Tetragonal MgCuAgTiS4 from first principles

MgCuAgTiS4 was built from MgAg2TiS4 (I-4) by replacing 50% of the Ag by Cu in an ordered pattern.

Method
r2SCAN: meta-GGA DFT (VASP), gave the structure
HSE06: hybrid DFT (VASP), relaxed for itself
PBEsol: plane-wave DFT (GPAW), relaxed for itself

Computing times, on virtual CPUs of a shared Intel Xeon server
Method | k-points | One run
r2SCAN (VASP) | 6×6×6 | not given
r2SCAN (GPAW) | 6×6×6 | 14 min on 8 CPUs
PBEsol (GPAW) | 6×6×6 | 3.3 min on 2 CPUs
mBJ (VASP) | 6×6×6 | not given
HLE17 (VASP) | 6×6×6 | not given
HSE06 (VASP) | 3×3×3 | not given
PBEsol+DMFT (w2dynamics) | 6×6×6 | not given
One run is the wall time to compute the 8-atom cell from scratch, at fixed geometry with those k-points, plus any analysis of its bands, orbitals and charges, which differs between methods. Semilocal runs correct the energies, forces and stresses of HSE06 (VASP) for a coarse k-mesh, and a single run's time leaves them out. DMFT's k-points and times are for primitive cells, which can have fewer atoms, and one run covers its bands and all the iterations of its loop.

The formation energy's elemental references include the S8 molecule. The HSE06 k-mesh is coarse, which can put its gap about 0.05 eV off.

Structure
data_MgCuAgTiS4
_symmetry_space_group_name_H-M 'I-4'
_symmetry_Int_Tables_number 82
_cell_length_a 5.581
_cell_length_b 5.581
_cell_length_c 10.8
_cell_angle_alpha 90
_cell_angle_beta 90
_cell_angle_gamma 90
loop_
_atom_site_label
_atom_site_fract_x
_atom_site_fract_y
_atom_site_fract_z
Mg1 0 0 0.5
S1 0.2414 0.2807 0.378
Ti1 0 0.5 0.25
Cu1 0 0 0
Ag1 0.5 0 0.25

Mg has 4 S at 2.45 Å; Ti has 4 S at 2.29 Å; Cu has 4 S at 2.31 Å.

Properties
Property | r2SCAN | HSE06 | PBEsol
Band gap (eV) | 1.26 | 2.19 | 1.01
Formation energy (eV/atom) | −1.042 | −0.995 | −0.879
Volume per atom (Å³) | 21.02 | 21.20 | 20.54
Bulk modulus (GPa) | 69 | n/a | 73
Harmonic-mean electron mass (m_e) | 1.005 | 0.963 | 0.920
Harmonic-mean hole mass (m_e) | 1.35 | 1.20 | 1.16

In r2SCAN the gap is indirect; the valence edge is mainly Cu d and S p; the conduction edge is mainly Ti d. HLE17 in the program VASP disagrees on the harmonic-mean electron mass, giving 1.308 m_e. The hybrid RS-DDH in the program VASP has no result, as it needs a permittivity, and no sound one was reached. Dynamical mean-field theory (PBEsol+DMFT in w2dynamics; U = 3.7 eV and J = 0.57 eV on Ti d; a static U of 3 eV on S p) describes the paramagnet at 600 K. Such results depend on U and J, and a gap is typically 0.6 eV off. The paramagnet is an insulator, whose states are 7% Ti d just below the gap and 77% just above. It has a gap of about 1.0 eV and no large unscreened d moment.

Stability
At 0 K, PBEsol finds no imaginary vibration at the zone centre.